Relaxed structures: PtAl

Films of PtAl with (001) faces were cut to different thicknesses. Each has the bulk's composition, and bare surfaces. The in-plane lattice was held at the bulk's, and all atoms relaxed.

PtAl (P213), relaxed in PBE (Quantum ESPRESSO):
{"group": "P2_13", "cell": {"a": 4.914}, "sites": [["Al", "4a", 0.1559, 0.3441, 0.6559], ["Pt", "4a", 0.1547, 0.1547, 0.1547]]}

The (001) surface of PtAl (P213), 4.9 Å film, relaxed in PBE (Quantum ESPRESSO):
8
Lattice="4.9142 0 0 0 4.9142 0 0 0 16.3931" pbc="T T F"
Al 4.136 3.239 6.636
Pt 3.262 0.846 6.671
Al 0.764 0.827 7.309
Pt 1.667 3.327 7.306
Al 3.221 1.63 9.084
Pt 4.124 4.044 9.087
Pt 0.804 1.611 9.722
Al 1.679 4.132 9.757

The (001) surface of PtAl (P213), 7.4 Å film, relaxed in PBE (Quantum ESPRESSO):
12
Lattice="4.9142 0 0 0 4.9142 0 0 0 18.8507" pbc="T T F"
Al 4.121 3.169 6.625
Pt 3.244 0.757 6.657
Al 0.764 0.796 7.282
Pt 1.66 3.269 7.43
Al 3.194 1.701 8.987
Pt 4.175 4.121 9.063
Pt 0.739 1.663 9.787
Al 1.72 4.158 9.864
Pt 3.254 0.812 11.421
Al 4.15 3.253 11.569
Al 0.793 0.712 12.225
Pt 1.67 3.214 12.193

The (001) surface of PtAl (P213), 9.8 Å film, relaxed in PBE (Quantum ESPRESSO):
16
Lattice="4.9142 0 0 0 4.9142 0 0 0 21.3082" pbc="T T F"
Al 4.129 3.163 6.619
Pt 3.248 0.762 6.653
Al 0.775 0.798 7.303
Pt 1.667 3.256 7.426
Al 3.202 1.712 8.989
Pt 4.175 4.147 9.038
Pt 0.751 1.669 9.863
Al 1.711 4.152 9.857
Pt 3.208 0.788 11.445
Al 4.168 3.22 11.452
Al 0.745 0.745 12.319
Pt 1.717 3.224 12.27
Pt 4.124 4.115 13.883
Al 3.232 1.659 14.005
Pt 0.791 1.695 14.655
Al 1.672 4.208 14.69
